Relaxed structures from a DFT study of interstitial Na in ZrO2 (P21/c)

They can include metastable forms and reference structures, such as a clean host or a free molecule. Learned potentials proposed many of the starting structures, and made any amorphous part.

A periodic cell (NaO48Zr24, charge +1), relaxed in r2SCAN:
73
Lattice="6.0144 -5.2253 -5.2696 6.0144 5.2253 -5.2696 3.4302 0 10.5104" pbc="T T T"
O 8.531 0.873 -7.11
Zr 10.255 -0.219 -6.86
Zr 7.364 -2.848 -6.41
Zr 7.355 2.412 -6.426
O 9.117 -1.758 -6.155
O 10.858 1.231 -5.341
O 11.477 -1.255 -5.235
O 6.251 3.95 -5.199
O 6.305 -1.291 -5.126
O 8.201 -3.566 -4.555
O 8.068 1.805 -4.479
Zr 9.985 -2.392 -4.309
Zr 9.8 2.855 -4.145
Zr 6.923 0.289 -3.809
Zr 12.063 0.202 -3.721
O 8.756 -0.791 -3.583
Na 7.648 -2.392 -2.972
O 5.347 -3.865 -2.752
O 5.356 1.352 -2.804
O 10.498 1.372 -2.75
O 11.002 -1.341 -2.579
O 5.83 3.883 -2.58
O 5.821 -1.349 -2.505
O 2.53 0.883 -1.88
O 7.696 0.873 -1.884
O 7.638 -4.308 -1.843
O 12.816 0.871 -1.829
Zr 4.245 -0.214 -1.572
Zr 9.422 -0.201 -1.571
Zr 14.558 -0.207 -1.576
Zr 6.531 2.395 -1.176
Zr 6.344 -2.863 -0.941
O 8.181 -1.741 -0.879
O 8.238 3.491 -0.865
O 3.084 -1.738 -0.844
O 4.959 1.267 -0.18
O 10.062 1.272 -0.154
O 5.37 -1.275 0.132
O 10.54 -1.263 0.053
O 7.221 -3.483 0.834
O 7.244 1.752 0.768
O 12.378 1.761 0.783
Zr 8.986 -2.382 1.053
Zr 8.975 2.84 1.064
Zr 0.877 0.166 1.486
Zr 6.076 0.226 1.506
Zr 11.2 0.226 1.473
O 12.945 -0.857 1.743
O 2.609 -0.867 1.808
O 7.796 -0.872 1.771
O 7.792 4.362 1.779
O 9.628 -3.872 2.468
O 4.485 1.37 2.462
O 9.636 1.353 2.465
O 4.95 -1.314 2.731
O 10.125 -1.34 2.699
O 10.124 3.896 2.697
O 6.821 0.873 3.404
Zr 3.369 -0.186 3.71
Zr 8.553 -0.222 3.691
Zr 5.618 -2.807 4.132
Zr 5.634 2.394 4.111
O 7.381 -1.74 4.406
O 7.361 3.483 4.389
O 9.224 -3.956 5.123
O 4.04 1.286 5.106
O 9.21 1.266 5.082
O 4.532 -1.256 5.343
O 6.372 1.745 6.022
Zr 8.084 -2.387 6.332
Zr 8.096 2.831 6.303
Zr 5.186 0.226 6.74
O 6.931 -0.858 7.027

A periodic cell (NaO48Zr24, atomic moments summing to 0.7 μB), relaxed in r2SCAN:
73
Lattice="6.0144 -5.2253 -5.2696 6.0144 5.2253 -5.2696 3.4302 0 10.5104" pbc="T T T"
Zr 10.44 -0.265 -7.002
O 8.584 0.843 -7.049
Zr 7.393 -2.815 -6.376
Zr 7.356 2.392 -6.367
O 9.143 -1.723 -6.099
O 10.945 1.249 -5.423
O 11.429 -1.259 -5.179
O 6.282 3.969 -5.192
O 6.282 -1.257 -5.135
Na 9.124 0.204 -4.972
O 8.138 -3.48 -4.464
O 8.011 1.816 -4.352
Zr 9.877 -2.457 -4.152
Zr 12.114 0.212 -3.755
Zr 6.786 0.2 -3.63
O 8.583 -0.959 -3.382
O 5.381 -3.886 -2.792
O 10.466 1.309 -2.797
O 5.294 1.349 -2.701
O 5.936 3.817 -2.598
O 5.803 -1.364 -2.484
O 10.986 -1.359 -2.541
O 7.667 -4.378 -1.81
O 7.641 0.822 -1.763
O 12.821 0.849 -1.825
O 2.516 0.852 -1.796
Zr 14.59 -0.211 -1.556
Zr 9.408 -0.25 -1.522
Zr 4.236 -0.229 -1.493
Zr 6.505 -2.845 -1.093
Zr 6.509 2.377 -1.078
O 3.08 -1.766 -0.796
O 8.24 -1.764 -0.798
O 8.25 3.457 -0.836
O 4.927 1.254 -0.084
O 10.077 1.258 -0.122
O 5.416 -1.271 0.133
O 10.577 -1.272 0.102
O 7.25 -3.474 0.829
O 12.403 1.738 0.811
O 7.249 1.756 0.846
Zr 9.003 -2.399 1.104
Zr 3.836 -2.336 1.138
Zr 9.004 2.827 1.1
Zr 0.95 0.227 1.484
Zr 6.088 0.206 1.54
Zr 11.223 0.217 1.523
O 12.992 -0.874 1.73
O 7.822 -0.872 1.811
O 2.698 -0.812 1.804
O 7.831 4.369 1.783
O 9.654 -3.882 2.498
O 4.506 1.323 2.536
O 9.657 1.338 2.518
O 10.153 -1.341 2.732
O 10.144 3.872 2.724
O 4.986 -1.362 2.762
O 6.825 0.847 3.462
Zr 8.563 -0.234 3.733
Zr 3.402 -0.217 3.756
Zr 5.634 -2.854 4.151
Zr 5.648 2.387 4.15
O 7.378 -1.767 4.426
O 7.396 3.458 4.393
O 9.233 -3.945 5.111
O 4.066 1.266 5.148
O 9.194 1.256 5.149
O 4.558 -1.276 5.375
O 6.392 1.749 6.073
Zr 8.119 -2.396 6.336
Zr 8.151 2.802 6.299
Zr 5.216 0.214 6.778
O 6.955 -0.861 7.063

A periodic cell (NaO48Zr24, charge +1), relaxed in r2SCAN:
73
Lattice="6.0144 -5.2253 -5.2696 6.0144 5.2253 -5.2696 3.4302 0 10.5104" pbc="T T T"
O 8.515 0.86 -7.08
Zr 10.224 -0.23 -6.768
Zr 7.331 -2.814 -6.38
Zr 7.378 2.416 -6.395
O 9.064 -1.758 -6.07
O 10.928 1.252 -5.362
O 6.262 -1.247 -5.204
O 11.401 -1.281 -5.147
O 6.278 3.984 -5.141
O 8.133 1.752 -4.483
O 7.996 -3.407 -4.359
Zr 9.873 2.777 -4.166
Zr 9.832 -2.351 -4.138
Zr 6.967 0.233 -3.808
Zr 12.088 0.202 -3.74
Zr 6.762 -5.013 -3.62
O 8.696 -0.815 -3.478
O 5.381 1.333 -2.81
O 5.276 -3.87 -2.706
O 10.505 1.331 -2.75
O 5.91 -1.391 -2.613
O 10.979 -1.355 -2.522
O 5.787 3.871 -2.496
O 7.634 -4.393 -1.777
O 2.565 0.868 -1.818
O 7.655 0.856 -1.832
O 12.826 0.859 -1.827
Zr 4.42 -0.257 -1.74
Zr 14.559 -0.222 -1.551
Zr 9.403 -0.211 -1.525
Zr 6.502 -2.843 -1.082
Zr 6.494 2.386 -1.099
O 3.125 -1.725 -0.856
O 8.234 -1.762 -0.847
O 8.215 3.473 -0.812
O 4.893 1.238 -0.161
O 10.064 1.27 -0.135
O 5.411 -1.27 0.066
O 10.555 -1.27 0.094
Na 2.971 0.173 0.195
O 7.238 -3.475 0.828
O 7.229 1.747 0.806
O 12.393 1.745 0.785
Zr 8.985 -2.396 1.086
Zr 8.984 2.83 1.088
Zr 6.077 0.211 1.504
Zr 11.213 0.216 1.494
O 7.808 -0.858 1.775
O 12.949 -0.868 1.792
O 7.802 4.349 1.804
O 2.563 -0.942 1.869
O 9.648 -3.881 2.508
O 4.448 1.321 2.474
O 9.643 1.35 2.484
O 4.957 -1.353 2.711
O 10.125 -1.347 2.713
O 10.135 3.891 2.723
O 6.798 0.867 3.424
Zr 3.384 -0.242 3.732
Zr 8.553 -0.198 3.696
Zr 5.631 -2.833 4.138
Zr 5.619 2.382 4.141
O 7.373 -1.752 4.387
O 7.365 3.475 4.422
O 9.185 -3.962 5.144
O 4.05 1.263 5.138
O 9.228 1.293 5.1
O 4.54 -1.269 5.357
O 6.383 1.736 6.057
Zr 8.123 -2.416 6.28
Zr 8.101 2.832 6.32
Zr 5.192 0.223 6.778
O 6.957 -0.874 6.993

A periodic cell (NaO96Zr48, charge +1), relaxed in r2SCAN:
145
Lattice="-4.2916 10.4506 -5.2504 -4.2916 -10.4506 -5.2504 -6.8758 0 10.5295" pbc="T T T"
Zr -7.7 0.153 -8.981
Na -6.962 2.823 -8.167
O -9.248 1.354 -7.946
O -8.777 -1.353 -7.76
O -6.923 -4.361 -7.05
O -6.958 0.9 -7.041
Zr -10.368 -0.244 -6.768
Zr -8.107 -2.841 -6.34
O -6.388 -1.73 -6.056
Zr -8.263 2.353 -6.142
O -6.419 3.475 -6.087
O -4.531 -3.953 -5.364
O -4.542 1.281 -5.368
O -4.534 6.489 -5.365
O -4.511 -9.19 -5.337
O -9.76 1.22 -5.282
O -9.201 -1.282 -5.125
O -7.355 -3.487 -4.424
O -7.388 1.727 -4.368
O -7.359 6.958 -4.426
Zr -5.622 2.835 -4.153
Zr -5.655 -7.619 -4.122
Zr -10.777 -2.401 -4.133
Zr -5.632 -2.384 -4.142
Zr -5.635 8.041 -4.146
Zr -8.547 -5.003 -3.711
Zr -3.386 -4.926 -3.747
Zr -8.565 0.17 -3.668
Zr -3.388 0.225 -3.726
Zr -8.543 5.445 -3.695
Zr -3.38 5.44 -3.724
O -6.81 -6.091 -3.424
O -11.955 -0.869 -3.43
O -6.813 -0.879 -3.422
O -6.811 4.348 -3.438
O -10.115 -3.879 -2.719
O -4.964 -3.874 -2.732
O -10.115 1.345 -2.701
O -4.968 1.347 -2.737
O -4.958 6.562 -2.735
O -9.636 -1.351 -2.487
O -4.476 -1.342 -2.504
O -9.643 3.884 -2.487
O -4.475 3.876 -2.515
O -4.495 -6.575 -2.447
O -7.793 -4.359 -1.787
O -2.625 -4.351 -1.822
O -7.788 0.84 -1.771
O -12.93 0.871 -1.809
O -2.638 0.875 -1.798
O -7.788 6.09 -1.789
Zr -6.068 -5.445 -1.499
Zr -11.214 -0.222 -1.504
Zr -6.043 -0.227 -1.504
Zr -6.044 5.007 -1.516
Zr -8.971 -2.836 -1.072
Zr -3.82 -2.833 -1.092
Zr -8.931 2.393 -1.107
Zr -3.82 2.395 -1.096
Zr -8.978 7.618 -1.086
O -7.234 -6.983 -0.79
O -7.233 -1.753 -0.802
O -12.4 -1.732 -0.786
O -2.087 -1.745 -0.816
O -7.208 3.47 -0.817
O -2.067 3.476 -0.798
O -7.24 8.694 -0.809
O -10.553 -3.952 -0.087
O -5.389 -3.971 -0.096
O -10.508 1.273 -0.108
O -5.387 1.265 -0.102
O -10.552 6.502 -0.084
O -5.394 6.489 -0.102
O -10.067 -6.49 0.144
O -10.07 -1.263 0.139
O -4.906 -1.276 0.126
O -10.001 3.981 0.107
O -4.897 3.958 0.125
O -4.946 -6.513 0.179
O -13.376 -3.483 0.847
O -8.226 -3.478 0.847
O -13.272 1.651 0.774
O -3.071 1.738 0.833
O -8.219 1.761 0.845
O -8.219 6.978 0.836
O -8.25 -8.695 0.852
Zr -11.483 2.834 1.029
Zr -11.641 -2.392 1.131
Zr -6.488 -2.395 1.117
Zr -6.479 2.834 1.121
Zr -6.544 -7.614 1.174
Zr -9.389 0.216 1.548
Zr -4.257 0.213 1.539
Zr -9.422 -4.996 1.553
Zr -9.385 5.463 1.555
O -12.728 4.435 1.748
O -7.684 -6.069 1.831
O -7.663 -0.865 1.822
O -2.518 -0.876 1.816
O -7.654 4.368 1.822
O -12.847 -0.89 1.858
O -10.986 -3.872 2.543
O -5.827 -3.877 2.534
O -5.823 1.346 2.528
O -10.983 1.365 2.522
O -10.97 6.584 2.545
O -10.469 3.884 2.746
O -10.494 -6.567 2.786
O -10.507 -1.325 2.764
O -5.342 -1.345 2.755
O -5.337 3.881 2.76
O -10.495 9.114 2.769
O -8.662 -4.345 3.481
O -8.655 0.87 3.466
O -3.502 0.864 3.464
O -8.642 6.102 3.468
Zr -6.919 -5.418 3.743
Zr -6.915 -0.213 3.746
Zr -12.055 5.022 3.748
Zr -12.067 -5.45 3.768
Zr -12.091 -0.201 3.76
Zr -6.912 5.006 3.752
Zr -9.816 -8.075 4.173
Zr -9.837 -2.802 4.164
Zr -9.828 2.397 4.171
Zr -4.686 2.395 4.17
Zr -9.831 7.619 4.175
O -8.058 -6.985 4.424
O -8.097 -1.733 4.452
O -8.1 3.487 4.458
O -6.264 1.268 5.159
O -10.937 -1.254 5.392
O -5.769 -1.268 5.383
O -10.941 3.96 5.381
O -10.934 9.163 5.392
O -10.885 -6.516 5.462
O -9.096 -3.426 6.098
O -9.089 1.751 6.097
Zr -7.339 -2.377 6.379
Zr -7.348 2.831 6.381
Zr -5.118 0.213 6.796
O -8.524 -0.853 7.086
O -8.526 4.354 7.096
O -6.687 1.348 7.798
Zr -7.785 -0.213 9.009

A periodic cell (NaO48Zr24, charge +1), relaxed in HSE06:
73
Lattice="6.0144 -5.2253 -5.2696 6.0144 5.2253 -5.2696 3.4302 0 10.5104" pbc="T T T"
O 8.539 0.882 -7.121
Zr 10.251 -0.22 -6.864
Zr 7.367 -2.849 -6.41
Zr 7.358 2.412 -6.423
O 9.115 -1.753 -6.147
O 10.871 1.235 -5.35
O 11.464 -1.257 -5.227
O 6.241 3.951 -5.191
O 6.295 -1.288 -5.122
O 8.205 -3.57 -4.567
O 8.074 1.797 -4.49
Zr 9.987 -2.393 -4.316
Zr 9.795 2.855 -4.147
Zr 6.924 0.297 -3.809
Zr 12.068 0.204 -3.718
O 8.749 -0.797 -3.569
Na 7.639 -2.4 -2.971
O 5.355 -3.865 -2.757
O 5.366 1.354 -2.809
O 10.508 1.372 -2.756
O 10.992 -1.338 -2.574
O 5.82 3.883 -2.574
O 5.808 -1.345 -2.495
O 2.536 0.892 -1.891
O 7.701 0.883 -1.897
O 7.645 -4.311 -1.849
O 12.825 0.879 -1.842
Zr 4.239 -0.214 -1.574
Zr 9.418 -0.197 -1.572
Zr 14.554 -0.21 -1.58
Zr 6.535 2.395 -1.17
Zr 6.346 -2.864 -0.937
O 8.176 -1.734 -0.87
O 8.232 3.498 -0.853
O 3.076 -1.727 -0.831
O 4.967 1.268 -0.186
O 10.074 1.273 -0.16
O 5.362 -1.28 0.137
O 10.528 -1.261 0.059
O 7.226 -3.489 0.818
O 7.252 1.742 0.757
O 12.386 1.753 0.77
Zr 8.982 -2.381 1.05
Zr 8.972 2.841 1.063
Zr 0.878 0.166 1.49
Zr 6.082 0.225 1.507
Zr 11.204 0.228 1.477
O 2.601 -0.875 1.822
O 7.79 -0.881 1.782
O 12.938 -0.865 1.754
O 7.785 4.354 1.792
O 9.641 -3.871 2.463
O 4.496 1.371 2.453
O 9.648 1.353 2.459
O 4.94 -1.315 2.736
O 10.115 -1.339 2.706
O 10.114 3.895 2.704
O 6.826 0.881 3.39
Zr 3.369 -0.19 3.71
Zr 8.549 -0.222 3.685
Zr 5.623 -2.808 4.133
Zr 5.638 2.393 4.114
O 7.375 -1.73 4.42
O 7.354 3.491 4.402
O 9.236 -3.958 5.115
O 4.051 1.286 5.099
O 9.219 1.265 5.075
O 4.524 -1.258 5.351
O 6.379 1.737 6.009
Zr 8.081 -2.386 6.329
Zr 8.091 2.832 6.299
Zr 5.192 0.226 6.743
O 6.926 -0.869 7.04

A periodic cell (NaO48Zr24, net moment 1 μB), relaxed in HSE06:
73
Lattice="6.0144 -5.2253 -5.2696 6.0144 5.2253 -5.2696 3.4302 0 10.5104" pbc="T T T"
O 8.539 0.884 -7.122
Zr 10.304 -0.186 -6.852
Zr 7.378 -2.836 -6.415
Zr 7.366 2.408 -6.416
O 9.133 -1.746 -6.158
O 10.719 1.201 -5.271
O 11.489 -1.273 -5.221
O 6.24 3.957 -5.2
O 6.296 -1.278 -5.147
O 8.198 -3.54 -4.565
O 8.043 1.824 -4.471
Zr 9.979 -2.38 -4.325
Zr 9.835 2.842 -4.171
Zr 6.922 0.293 -3.808
Zr 12.055 0.202 -3.719
O 8.734 -0.8 -3.56
Na 7.659 -2.422 -2.9
O 5.346 -3.859 -2.782
O 5.361 1.362 -2.81
O 10.51 1.368 -2.721
O 10.99 -1.34 -2.575
O 5.839 3.885 -2.579
O 5.799 -1.333 -2.533
O 7.67 -4.359 -1.873
O 2.531 0.886 -1.887
O 7.685 0.864 -1.881
O 12.827 0.87 -1.832
Zr 4.253 -0.209 -1.583
Zr 9.413 -0.206 -1.56
Zr 14.561 -0.204 -1.582
Zr 6.537 2.4 -1.173
Zr 6.283 -2.903 -0.902
O 3.094 -1.746 -0.861
O 8.204 -1.748 -0.861
O 8.254 3.467 -0.864
O 4.959 1.292 -0.193
O 10.073 1.265 -0.142
O 10.548 -1.264 0.062
O 5.355 -1.216 0.113
O 7.21 -3.486 0.844
O 7.251 1.747 0.763
O 12.387 1.762 0.774
Zr 8.971 -2.38 1.033
Zr 8.976 2.839 1.063
Zr 0.902 0.165 1.492
Zr 6.071 0.229 1.499
Zr 11.217 0.226 1.486
O 12.95 -0.858 1.747
O 2.617 -0.87 1.792
O 7.788 -0.873 1.779
O 7.791 4.359 1.785
O 4.5 1.375 2.445
O 9.642 -3.869 2.458
O 9.646 1.354 2.465
O 4.96 -1.324 2.728
O 10.115 -1.337 2.697
O 10.119 3.895 2.701
O 6.821 0.879 3.398
Zr 3.36 -0.193 3.686
Zr 8.549 -0.22 3.681
Zr 5.618 -2.812 4.136
Zr 5.635 2.394 4.113
O 7.378 -1.736 4.408
O 7.359 3.486 4.392
O 9.244 -3.95 5.103
O 4.054 1.279 5.095
O 9.208 1.264 5.076
O 4.529 -1.263 5.353
O 6.377 1.747 6.014
Zr 8.092 -2.378 6.323
Zr 8.096 2.843 6.299
Zr 5.19 0.227 6.737
O 6.923 -0.856 7.021

A periodic cell (NaO48Zr24, charge +1), relaxed in DD-RSH-CAM:
73
Lattice="6.0144 -5.2253 -5.2696 6.0144 5.2253 -5.2696 3.4302 0 10.5104" pbc="T T T"
O 8.559 0.913 -7.154
Zr 10.245 -0.224 -6.862
Zr 7.371 -2.85 -6.407
Zr 7.367 2.412 -6.426
O 9.102 -1.731 -6.12
O 10.888 1.238 -5.362
O 11.448 -1.268 -5.212
O 6.225 3.946 -5.176
O 6.276 -1.289 -5.107
O 8.196 -3.567 -4.566
O 8.097 1.769 -4.522
Zr 9.979 -2.39 -4.306
Zr 9.792 2.856 -4.146
Zr 6.934 0.299 -3.813
Zr 12.073 0.204 -3.718
O 8.739 -0.809 -3.546
Na 7.611 -2.404 -2.984
O 5.367 -3.87 -2.772
O 5.385 1.353 -2.824
O 10.525 1.37 -2.765
O 10.988 -1.33 -2.562
O 5.804 3.889 -2.563
O 5.792 -1.349 -2.48
O 7.653 -4.298 -1.869
O 2.556 0.921 -1.913
O 7.719 0.917 -1.922
O 12.847 0.91 -1.874
Zr 4.236 -0.219 -1.574
Zr 9.412 -0.202 -1.579
Zr 14.55 -0.213 -1.575
Zr 6.54 2.396 -1.172
Zr 6.35 -2.868 -0.936
O 8.169 -1.724 -0.864
O 3.056 -1.692 -0.799
O 8.213 3.525 -0.821
O 4.974 1.276 -0.194
O 10.09 1.274 -0.176
O 5.356 -1.29 0.15
O 10.51 -1.26 0.071
O 7.272 1.71 0.726
O 12.407 1.724 0.737
O 7.243 -3.516 0.79
Zr 8.98 -2.38 1.045
Zr 8.967 2.843 1.064
Zr 0.882 0.164 1.493
Zr 6.088 0.227 1.506
Zr 11.21 0.232 1.473
O 2.584 -0.904 1.847
O 7.773 -0.909 1.806
O 12.917 -0.895 1.784
O 7.768 4.324 1.823
O 9.661 -3.871 2.45
O 4.519 1.37 2.44
O 9.665 1.352 2.445
O 10.098 -1.337 2.719
O 10.097 3.898 2.718
O 4.92 -1.312 2.75
O 6.848 0.908 3.36
Zr 3.358 -0.19 3.712
Zr 8.547 -0.225 3.689
Zr 5.628 -2.811 4.131
Zr 5.643 2.391 4.108
O 7.355 -1.698 4.449
O 7.335 3.52 4.433
O 9.252 -3.961 5.101
O 4.069 1.287 5.085
O 9.241 1.268 5.063
O 4.507 -1.26 5.364
O 6.401 1.705 5.977
Zr 8.075 -2.381 6.331
Zr 8.085 2.835 6.304
Zr 5.197 0.23 6.741
O 6.902 -0.9 7.073

A periodic cell (NaO48Zr24, net moment 1 μB), relaxed in DD-RSH-CAM:
73
Lattice="6.0144 -5.2253 -5.2696 6.0144 5.2253 -5.2696 3.4302 0 10.5104" pbc="T T T"
O 8.572 0.854 -7.07
Zr 10.464 -0.311 -7.023
Zr 7.407 -2.822 -6.356
Zr 7.37 2.388 -6.369
O 9.087 -1.743 -6.035
O 11.001 1.262 -5.419
O 6.249 3.964 -5.208
O 6.233 -1.259 -5.102
O 11.415 -1.268 -5.137
Na 9.17 0.193 -4.991
O 8.156 -3.519 -4.483
O 8.046 1.793 -4.396
Zr 9.853 -2.465 -4.159
Zr 12.121 0.223 -3.753
Zr 6.802 0.214 -3.625
O 8.576 -0.945 -3.371
O 5.416 -3.865 -2.797
O 10.494 1.315 -2.813
O 5.306 1.319 -2.729
O 6.032 3.822 -2.654
O 10.943 -1.357 -2.511
O 5.793 -1.337 -2.469
O 12.847 0.895 -1.863
O 7.695 -4.336 -1.842
O 2.528 0.869 -1.831
O 7.655 0.873 -1.813
Zr 14.583 -0.22 -1.562
Zr 4.224 -0.227 -1.498
Zr 9.388 -0.238 -1.524
Zr 6.515 -2.846 -1.089
Zr 6.479 2.409 -1.09
O 3.065 -1.738 -0.767
O 8.213 -1.715 -0.76
O 8.216 3.514 -0.791
O 4.933 1.265 -0.098
O 10.103 1.263 -0.14
O 10.543 -1.271 0.132
O 5.384 -1.261 0.155
O 7.294 -3.519 0.786
O 7.274 1.711 0.792
O 12.424 1.701 0.78
Zr 8.996 -2.399 1.104
Zr 3.831 -2.325 1.141
Zr 8.983 2.828 1.086
Zr 0.935 0.214 1.499
Zr 6.106 0.218 1.537
Zr 11.233 0.215 1.545
O 12.976 -0.913 1.758
O 2.701 -0.827 1.827
O 7.794 4.324 1.832
O 7.792 -0.917 1.861
O 9.677 -3.895 2.475
O 4.54 1.323 2.515
O 9.674 1.336 2.497
O 10.116 3.866 2.728
O 4.962 -1.365 2.782
O 10.117 -1.347 2.761
O 6.853 0.889 3.418
Zr 3.391 -0.218 3.749
Zr 8.549 -0.238 3.736
Zr 5.645 -2.853 4.161
Zr 5.651 2.389 4.154
O 7.359 3.496 4.436
O 7.347 -1.727 4.476
O 9.247 -3.952 5.104
O 4.09 1.27 5.126
O 9.22 1.26 5.138
O 4.525 -1.274 5.391
O 6.415 1.705 6.032
Zr 8.147 2.798 6.292
Zr 8.109 -2.399 6.35
Zr 5.222 0.211 6.778
O 6.922 -0.907 7.11

A periodic cell (NaO48Zr24, net moment 1 μB), relaxed in DD-RSH-CAM:
73
Lattice="6.0144 -5.2253 -5.2696 6.0144 5.2253 -5.2696 3.4302 0 10.5104" pbc="T T T"
O 8.559 0.92 -7.151
Zr 10.3 -0.182 -6.846
Zr 7.383 -2.834 -6.413
Zr 7.369 2.407 -6.419
O 9.119 -1.72 -6.125
O 10.722 1.223 -5.273
O 11.476 -1.278 -5.21
O 6.221 3.954 -5.184
O 6.277 -1.278 -5.133
O 8.192 -3.536 -4.562
O 8.057 1.798 -4.5
Zr 9.973 -2.373 -4.318
Zr 9.822 2.839 -4.164
Zr 6.929 0.293 -3.811
Zr 12.06 0.201 -3.717
O 8.727 -0.809 -3.539
Na 7.642 -2.42 -2.911
O 5.355 -3.867 -2.799
O 5.379 1.36 -2.823
O 10.528 1.366 -2.726
O 10.983 -1.334 -2.563
O 5.827 3.892 -2.569
O 5.782 -1.336 -2.523
O 7.691 -4.346 -1.904
O 2.552 0.917 -1.909
O 7.704 0.897 -1.906
O 12.848 0.901 -1.863
Zr 4.246 -0.218 -1.582
Zr 9.41 -0.21 -1.565
Zr 14.555 -0.208 -1.58
Zr 6.541 2.401 -1.174
Zr 6.295 -2.911 -0.911
O 8.207 -1.741 -0.859
O 3.067 -1.71 -0.827
O 8.233 3.5 -0.832
O 4.968 1.295 -0.203
O 10.09 1.266 -0.156
O 10.534 -1.263 0.074
O 5.336 -1.233 0.131
O 7.27 1.712 0.73
O 12.411 1.73 0.742
O 7.226 -3.514 0.816
Zr 8.971 -2.38 1.029
Zr 8.97 2.84 1.064
Zr 0.906 0.166 1.492
Zr 6.076 0.23 1.497
Zr 11.226 0.229 1.486
O 2.597 -0.902 1.817
O 7.772 -0.901 1.798
O 12.931 -0.89 1.781
O 7.772 4.325 1.816
O 9.662 -3.872 2.443
O 4.523 1.373 2.429
O 9.663 1.352 2.45
O 4.941 -1.324 2.739
O 10.1 -1.333 2.709
O 10.1 3.897 2.716
O 6.845 0.906 3.365
Zr 3.355 -0.195 3.686
Zr 8.546 -0.224 3.682
Zr 5.625 -2.816 4.136
Zr 5.642 2.39 4.109
O 7.357 -1.702 4.436
O 7.339 3.515 4.425
O 9.262 -3.952 5.085
O 4.073 1.279 5.08
O 9.226 1.265 5.061
O 4.514 -1.268 5.366
O 6.398 1.713 5.983
Zr 8.088 -2.374 6.323
Zr 8.087 2.846 6.306
Zr 5.195 0.229 6.737
O 6.898 -0.891 7.057

A periodic cell (NaO48Zr24, net moment 1 μB), relaxed in HSE06:
73
Lattice="6.0144 -5.2253 -5.2696 6.0144 5.2253 -5.2696 3.4302 0 10.5104" pbc="T T T"
O 8.574 0.844 -7.072
Zr 10.478 -0.318 -7.029
Zr 7.402 -2.819 -6.351
Zr 7.369 2.385 -6.376
O 9.097 -1.749 -6.054
O 10.989 1.263 -5.41
O 11.425 -1.262 -5.153
O 6.267 3.965 -5.219
O 6.253 -1.256 -5.114
Na 9.148 0.195 -5.001
O 8.139 -3.492 -4.459
O 8.038 1.804 -4.381
Zr 9.855 -2.462 -4.155
Zr 12.117 0.221 -3.75
Zr 6.797 0.217 -3.616
O 8.567 -0.947 -3.366
O 5.404 -3.858 -2.786
O 10.477 1.317 -2.798
O 5.287 1.322 -2.716
O 6.056 3.816 -2.666
O 10.956 -1.352 -2.524
O 5.8 -1.343 -2.476
O 7.677 -4.361 -1.817
O 2.51 0.845 -1.803
O 7.64 0.852 -1.781
O 12.831 0.867 -1.839
Zr 14.588 -0.218 -1.566
Zr 4.225 -0.228 -1.496
Zr 9.388 -0.237 -1.521
Zr 6.51 -2.844 -1.087
Zr 6.468 2.412 -1.086
O 3.078 -1.765 -0.791
O 8.228 -1.741 -0.778
O 8.232 3.489 -0.815
O 4.915 1.261 -0.087
O 10.089 1.261 -0.128
O 5.399 -1.262 0.144
O 10.562 -1.27 0.12
O 7.274 -3.49 0.817
O 7.255 1.735 0.822
O 12.413 1.725 0.797
Zr 9.001 -2.401 1.105
Zr 3.836 -2.328 1.137
Zr 8.988 2.824 1.083
Zr 0.926 0.217 1.497
Zr 6.099 0.216 1.543
Zr 11.234 0.215 1.541
O 12.995 -0.893 1.733
O 7.81 -0.889 1.833
O 2.717 -0.803 1.8
O 7.812 4.349 1.804
O 9.664 -3.892 2.49
O 4.525 1.328 2.531
O 9.662 1.332 2.507
O 10.136 -1.348 2.749
O 10.132 3.862 2.714
O 4.978 -1.365 2.769
O 6.837 0.864 3.447
Zr 3.395 -0.217 3.747
Zr 8.554 -0.236 3.731
Zr 5.641 -2.851 4.16
Zr 5.646 2.393 4.157
O 7.365 -1.75 4.447
O 7.376 3.472 4.409
O 9.231 -3.952 5.113
O 4.075 1.268 5.14
O 9.215 1.255 5.145
O 4.543 -1.274 5.377
O 6.4 1.73 6.059
Zr 8.116 -2.398 6.345
Zr 8.151 2.796 6.289
Zr 5.217 0.21 6.78
O 6.937 -0.883 7.083

A periodic cell (NaO48Zr24, charge +1), relaxed in DD-RSH-CAM:
73
Lattice="6.0144 -5.2253 -5.2696 6.0144 5.2253 -5.2696 3.4302 0 10.5104" pbc="T T T"
O 8.581 0.891 -7.056
Zr 10.397 -0.25 -6.983
Zr 7.379 -2.808 -6.363
Zr 7.34 2.414 -6.345
O 9.096 -1.685 -6.047
O 10.962 1.266 -5.433
O 6.226 3.982 -5.152
O 11.38 -1.256 -5.148
O 6.219 -1.241 -5.094
Na 9.142 0.212 -4.93
O 8.151 -3.511 -4.493
O 8.011 1.804 -4.375
Zr 9.855 -2.449 -4.139
Zr 12.11 0.226 -3.738
Zr 6.771 0.218 -3.609
O 8.551 -0.958 -3.348
O 5.381 -3.901 -2.798
O 10.476 1.323 -2.813
O 5.303 1.351 -2.707
O 5.862 3.848 -2.557
O 5.762 -1.341 -2.456
O 10.929 -1.347 -2.505
O 7.679 -4.306 -1.85
O 12.826 0.916 -1.859
O 2.527 0.912 -1.828
O 7.651 0.885 -1.8
Zr 4.199 -0.218 -1.48
Zr 9.377 -0.238 -1.507
Zr 14.554 -0.196 -1.54
Zr 6.503 -2.83 -1.077
Zr 6.509 2.388 -1.052
O 8.194 3.524 -0.767
O 3.02 -1.699 -0.729
O 8.183 -1.696 -0.737
O 4.933 1.277 -0.085
O 10.083 1.277 -0.129
O 10.521 -1.26 0.143
O 5.353 -1.26 0.174
O 7.263 -3.513 0.789
O 7.263 1.718 0.81
O 12.406 1.705 0.788
Zr 8.969 -2.383 1.118
Zr 8.973 2.844 1.118
Zr 3.802 -2.305 1.165
Zr 0.943 0.246 1.494
Zr 11.203 0.231 1.543
Zr 6.083 0.219 1.56
O 12.937 -0.904 1.803
O 7.766 -0.911 1.883
O 2.636 -0.843 1.874
O 7.775 4.333 1.855
O 9.661 -3.872 2.493
O 4.514 1.333 2.527
O 9.672 1.349 2.518
O 4.926 -1.348 2.802
O 10.098 -1.325 2.777
O 10.089 3.889 2.766
O 6.833 0.909 3.428
Zr 3.371 -0.198 3.776
Zr 8.52 -0.219 3.751
Zr 5.623 -2.839 4.176
Zr 5.633 2.398 4.169
O 7.321 -1.705 4.501
O 7.336 3.522 4.463
O 9.244 -3.923 5.113
O 4.069 1.285 5.144
O 9.198 1.281 5.153
O 4.5 -1.262 5.415
O 6.397 1.713 6.041
Zr 8.105 2.817 6.304
Zr 8.077 -2.384 6.355
Zr 5.202 0.227 6.796
O 6.896 -0.903 7.135
